Relaxed structures: La2Co3

The amount of Fe in La2Co3 was varied, by putting it in place of one Co atom (site 1 of 2) in cells of 30 and 10 atoms. In each cell the atoms and the lattice relaxed.

La2Co3 (Cmce), spin-polarized, relaxed in PBEsol:
{"group": "Cmce", "cell": {"a": 4.71, "b": 10.121, "c": 7.588}, "sites": [["Co", "4a", 0, 0, 0], ["Co", "8e", 0.25, 0.0899, 0.75], ["La", "8f", 0, 0.1507, 0.4113]]}

La2Co3 (Cmce), spin-polarized, relaxed in r2SCAN+rVV10 (doubtful):
{"group": "Cmce", "cell": {"a": 4.772, "b": 10.395, "c": 7.957}, "sites": [["Co", "4a", 0, 0, 0], ["Co", "8e", 0.25, 0.0641, 0.75], ["La", "8f", 0, 0.1571, 0.4126]]}

Fe substituting for Co (site 1 of 2) in La2Co3 (Cmce), 5.56% Fe, spin-polarized, relaxed in PBEsol:
30
Lattice="7.0321 -5.0535 0.0421 -7.0321 -5.0535 -0.0421 4.6426 0 -7.6315" pbc="T T T"
Co 6.994 -5.043 -7.608
La -0.02 -6.58 -6.995
La 2.291 -1.53 -6.976
La 4.669 -6.586 -6.91
Co -1.204 -4.172 -5.768
Co 3.487 -9.217 -5.732
Co 1.138 -4.176 -5.738
Co 3.48 -4.172 -5.707
Co 5.82 -4.164 -5.701
Co 8.17 -4.157 -5.696
La 2.296 -6.58 -4.481
La 7.017 -6.584 -4.457
La 4.639 -1.533 -4.524
Co 2.314 -10.096 -3.826
Co 4.663 -5.07 -3.792
Co -0.048 -5.048 -3.828
La -0.027 -8.578 -3.154
La -2.373 -3.508 -3.171
La 2.337 -3.535 -3.117
Co -3.515 -5.949 -1.977
Fe -1.183 -5.916 -1.922
Co 1.149 -5.949 -1.867
Co 3.498 -5.947 -1.877
Co 5.849 -5.939 -1.88
Co 1.167 -0.893 -1.925
La 2.328 -8.588 -0.684
La 0.006 -3.508 -0.673
La 4.693 -3.524 -0.648
Co -2.319 -5.048 -0.016
Co 0.002 -0.016 -0.009

Fe substituting for Co (site 1 of 2) in La2Co3 (Cmce), 16.7% Fe, spin-polarized, relaxed in PBEsol:
10
Lattice="-4.6641 0 -0.0726 -2.332 5.0432 -0.0363 -0.1158 0 -7.757" pbc="T T T"
La -4.742 3.511 -7.125
Co -3.585 0.869 -5.872
Co -1.253 0.858 -5.836
La -2.428 3.511 -4.619
Co -4.757 5.04 -3.95
La -4.725 1.538 -3.261
Co -3.527 4.148 -1.994
Fe -5.859 4.206 -2.03
La -2.329 1.538 -0.726
Co -6.962 5.04 -0.11

Fe substituting for Co (site 1 of 2) in La2Co3 (Cmce), 16.7% Fe, spin-polarized, relaxed in r2SCAN+rVV10 (doubtful):
10
Lattice="-4.7664 0 -0.0209 -2.3832 5.2468 -0.0104 -0.0291 0 -7.9657" pbc="T T T"
La -4.793 3.62 -7.257
Co -3.597 0.7 -5.99
Co -1.213 0.715 -5.98
La -2.401 3.62 -4.723
Co -2.392 0.008 -3.984
La -4.777 1.648 -3.304
Fe -5.965 4.475 -2.018
Co -3.582 4.545 -2.007
La -2.387 1.648 -0.71
Co -0.006 0.008 -0.01
